Tetragonal Ta5Mn3 from first principles

The starting structure is a calculated one from the Alexandria database (agm005535432).

r2SCAN: meta-GGA DFT (VASP), gave the structure
PBEsol: plane-wave DFT (GPAW), relaxed for itself
MACE-MPA-0: machine-learned potential, relaxed for itself

Computing times, on virtual CPUs of a shared Intel Xeon server
Method | k-points | One run
r2SCAN (VASP) | 12×12×3 | not given
r2SCAN (GPAW) | 12×12×3 | 3.4 min on 8 CPUs
PBEsol (GPAW) | 12×12×3 | 2.3 min on 4 CPUs
TM (VASP) | 12×12×3 | not given
MACE-MPA-0 | n/a | under 1 s on 1 CPU
One run is the wall time to compute the 8-atom cell from scratch, at fixed geometry with those k-points, plus any analysis of its bands, orbitals and charges, which differs between methods.

The properties listed below are for a state with no moment on Mn. The formation energy's elemental references include antiferromagnetic fcc Mn. The density of states is a broadened average over interpolated bands, and can be 20% or more from the value at the Fermi level itself. The k-mesh alone can make changes of about 3% in the density of states, so its trend here is hardly resolved.

The crystal is tetragonal (P4/mmm). Its primitive cell in extended XYZ format, in Å:
8
Lattice="0 2.1789 -2.1789 0 2.1789 2.1789 12.8034 0 0" pbc="T T T"
Mn 6.402 0 0
Mn 1.522 2.179 0
Mn 11.281 2.179 0
Ta 0 0 0
Ta 3.027 0 0
Ta 9.777 0 0
Ta 4.891 2.179 0
Ta 7.912 2.179 0

Formation energy (eV/atom): r2SCAN gives −0.084, PBEsol gives −0.199, MACE-MPA-0 gives −0.217
Volume per atom (Å³): r2SCAN gives 15.20, PBEsol gives 14.91, MACE-MPA-0 gives 15.33
Bulk modulus (GPa): MACE-MPA-0 gives 260
Density of states at E_F (states/eV per atom): r2SCAN gives 0.31, PBEsol gives 0.37

It has no band gap in r2SCAN, and the states at the Fermi level are mainly Ta d and Mn d.

At 0 K, MACE-MPA-0 finds no imaginary vibration in a supercell of 32 atoms.